Relaxed structures: CsRbO2

Films of CsRbO2 with (100) faces were cut to different thicknesses. Each has the bulk's composition, and bare surfaces. Indices refer to the conventional cell of the ordered crystal (Imm2). The in-plane lattice was held at the bulk's, and all atoms relaxed.

The (100) surface of CsRbO2 (Imm2), 4.2 Å film, relaxed in PBEsol (Quantum ESPRESSO):
8
Lattice="6.1908 0 0 0 7.219 0 0 0 15.1005" pbc="T T F"
Cs 3.095 1.847 6.222
Rb 3.095 5.197 6.767
O 0.751 3.697 6.974
O 5.44 3.697 6.974
O 2.344 0.088 8.126
O 3.846 0.088 8.126
Rb 0 1.587 8.333
Cs 0 5.456 8.879

The (100) surface of CsRbO2 (Imm2), 6.3 Å film, relaxed in PBEsol (Quantum ESPRESSO):
12
Lattice="6.1908 0 0 0 7.219 0 0 0 17.201" pbc="T T F"
Cs 3.095 1.887 6.483
O 0.751 3.58 6.64
O 5.44 3.58 6.64
Rb 3.095 5.35 6.669
Rb 0 1.855 8.601
Cs 0 5.456 8.601
O 2.347 7.215 8.601
O 3.844 7.215 8.601
Rb 3.095 5.35 10.533
O 0.751 3.58 10.561
O 5.44 3.58 10.561
Cs 3.095 1.887 10.719

The (100) surface of CsRbO2 (Imm2), 8.4 Å film, relaxed in PBEsol (Quantum ESPRESSO):
16
Lattice="6.1908 0 0 0 7.219 0 0 0 19.3015" pbc="T T F"
Cs 3.095 1.823 6.372
Rb 3.095 5.25 6.664
O 0.751 3.611 6.792
O 5.44 3.611 6.792
O 2.346 7.21 8.369
O 3.845 7.21 8.369
Rb 0 1.906 8.696
Cs 0 5.474 8.727
Cs 3.095 1.864 10.575
Rb 3.095 5.515 10.606
O 0.749 3.601 10.932
O 5.442 3.601 10.932
O 2.344 0.001 12.509
O 3.846 0.001 12.509
Rb 0 1.641 12.638
Cs 0 5.433 12.93

The (100) surface of CsRbO2 (Imm2), 10.5 Å film, relaxed in PBEsol (Quantum ESPRESSO):
20
Lattice="6.1908 0 0 0 7.219 0 0 0 21.402" pbc="T T F"
Cs 3.095 1.836 6.418
O 0.751 3.585 6.698
O 5.44 3.585 6.698
Rb 3.095 5.278 6.702
O 2.347 7.218 8.492
O 3.844 7.218 8.492
Rb 0 1.856 8.617
Cs 0 5.443 8.637
Cs 3.095 1.867 10.701
O 0.749 3.557 10.701
O 5.442 3.557 10.701
Rb 3.095 5.609 10.701
Rb 0 1.856 12.785
Cs 0 5.443 12.765
O 2.347 7.218 12.91
O 3.844 7.218 12.91
O 0.751 3.585 14.704
O 5.44 3.585 14.704
Rb 3.095 5.278 14.7
Cs 3.095 1.836 14.984
